Relaxed structures: ZrTa3Si2

In ZrTa3Si2, every Ta atom was replaced by Nb or W. Each began in the structure of ZrTa3Si2, and the atoms and the lattice relaxed within its symmetry.

ZrTa3Si2 (Fmm2), relaxed in PBEsol (VASP):
{"group": "Fmm2", "cell": {"a": 5.096, "b": 8.876, "c": 8.738}, "sites": [["Si", "8b", 0.25, 0.25, 0.407], ["Ta", "4a", 0, 0, 0.3245], ["Ta", "8c", 0, 0.1609, 0.658], ["Zr", "4a", 0, 0, 0.0003]]}

ZrTa3Si2 (Fmm2), relaxed in SOGGA11 (VASP):
{"group": "Fmm2", "cell": {"a": 5.183, "b": 8.994, "c": 8.87}, "sites": [["Si", "8b", 0.25, 0.25, 0.4072], ["Ta", "4a", 0, 0, 0.3246], ["Ta", "8c", 0, 0.1608, 0.6582], ["Zr", "4a", 0, 0, 0.9995]]}

ZrNb3Si2 (Fmm2), relaxed in PBEsol (VASP):
{"group": "Fmm2", "cell": {"a": 5.134, "b": 8.892, "c": 8.719}, "sites": [["Nb", "4a", 0, 0, 0.3259], ["Nb", "8c", 0, 0.1606, 0.6572], ["Si", "8b", 0.25, 0.25, 0.406], ["Zr", "4a", 0, 0, 0.0025]]}

ZrNb3Si2 (Fmm2), relaxed in SOGGA11 (VASP):
{"group": "Fmm2", "cell": {"a": 5.211, "b": 8.973, "c": 8.789}, "sites": [["Nb", "4a", 0, 0, 0.3279], ["Nb", "8c", 0, 0.1597, 0.6566], ["Si", "8b", 0.25, 0.25, 0.4054], ["Zr", "4a", 0, 0, 0.0031]]}

ZrW3Si2 (Fmm2), relaxed in PBEsol (VASP):
{"group": "Fmm2", "cell": {"a": 5.025, "b": 8.627, "c": 8.449}, "sites": [["Si", "8b", 0.25, 0.25, 0.4039], ["W", "4a", 0, 0, 0.3325], ["W", "8c", 0, 0.1609, 0.6549], ["Zr", "4a", 0, 0, 0.0048]]}

ZrW3Si2 (Fmm2), relaxed in SOGGA11 (VASP):
{"group": "Fmm2", "cell": {"a": 5.106, "b": 8.694, "c": 8.505}, "sites": [["Si", "8b", 0.25, 0.25, 0.4031], ["W", "4a", 0, 0, 0.3359], ["W", "8c", 0, 0.1612, 0.6537], ["Zr", "4a", 0, 0, 0.0056]]}

ZrW3Si2 (Fmm2), held on the lattice of ZrTa3Si2, relaxed in r2SCAN (VASP):
{"group": "Fmm2", "cell": {"a": 5.112, "b": 8.936, "c": 8.795}, "sites": [["Si", "8b", 0.25, 0.25, 0.4028], ["W", "4a", 0, 0, 0.3369], ["W", "8c", 0, 0.164, 0.6532], ["Zr", "4a", 0, 0, 0.0059]]}

ZrW3Si2 (Fmm2), held on the lattice of ZrTa3Si2, relaxed in PBEsol (VASP):
{"group": "Fmm2", "cell": {"a": 5.096, "b": 8.876, "c": 8.738}, "sites": [["Si", "8b", 0.25, 0.25, 0.4032], ["W", "4a", 0, 0, 0.3351], ["W", "8c", 0, 0.1625, 0.6539], ["Zr", "4a", 0, 0, 0.0057]]}

ZrW3Si2 (Fmm2), held on the lattice of ZrTa3Si2, relaxed in SOGGA11 (VASP):
{"group": "Fmm2", "cell": {"a": 5.183, "b": 8.995, "c": 8.87}, "sites": [["Si", "8b", 0.25, 0.25, 0.4017], ["W", "4a", 0, 0, 0.3422], ["W", "8c", 0, 0.1652, 0.6508], ["Zr", "4a", 0, 0, 0.0077]]}
